Computed properties of WCo3PtFe3 (P-4m2)

WCo3PtFe3 was modelled from MnCo3PtNi3 (P-4m2; itself made from MnNi3 by substitution) by replacing Mn by W, then replacing Ni by Fe.

How was it computed?
We optimised the atoms and lattice with plane-wave PBEsol in VASP, keeping the symmetry. We then ran r2SCAN (VASP) on the result. For comparison we relaxed it with the machine-learned potential MACE-MPA-0.

Computing times, on virtual CPUs of a shared Intel Xeon server
Method | k-points | One run
PBEsol (VASP) | 10×10×5 | 3.2 min on 2 CPUs
r2SCAN (VASP) | 10×10×5 | 7.6 min on 6 CPUs
MACE-MPA-0 | n/a | under 1 s on 1 CPU
One run is the wall time to compute the 8-atom cell from scratch, at fixed geometry with those k-points, plus any analysis of its bands, orbitals and charges, which differs between methods.

Bulk WCo3PtFe3 was computed with parallel spins. At its relaxed geometry under PBEsol, the lower of two antiparallel starts ends within 15 meV per magnetic atom, so the true order is left open.

Where are the atoms?
data_WCo3PtFe3
_symmetry_space_group_name_H-M 'P-4m2'
_symmetry_Int_Tables_number 115
_cell_length_a 3.581
_cell_length_b 3.581
_cell_length_c 7.313
_cell_angle_alpha 90
_cell_angle_beta 90
_cell_angle_gamma 90
loop_
_atom_site_label
_atom_site_fract_x
_atom_site_fract_y
_atom_site_fract_z
W1 0 0 0.5
Co1 0.5 0 0.2548
Co2 0.5 0.5 0.5
Fe1 0.5 0.5 0
Fe2 0 0.5 0.2534
Pt1 0 0 0

What does the calculation predict?
Property | Method and value
Formation energy (eV/atom) | PBEsol gives −0.016, MACE-MPA-0 gives −0.009
Spin moment per atom (μB) | PBEsol gives 1.14, r2SCAN gives 1.29
Volume per atom (Å³) | PBEsol gives 11.72, MACE-MPA-0 gives 12.27
Bulk modulus (GPa) | MACE-MPA-0 gives 192

It has no band gap in PBEsol, and the states at the Fermi level are mainly Fe d and Co d. Local-orbital PBEsol in the program CP2K has no result, as it didn't converge within the allowed steps. The force field EAM has no result, as it relaxes the crystal to another structure.

What is known of its stability?
At 0 K, MACE-MPA-0 finds no imaginary vibration in a supercell of 32 atoms.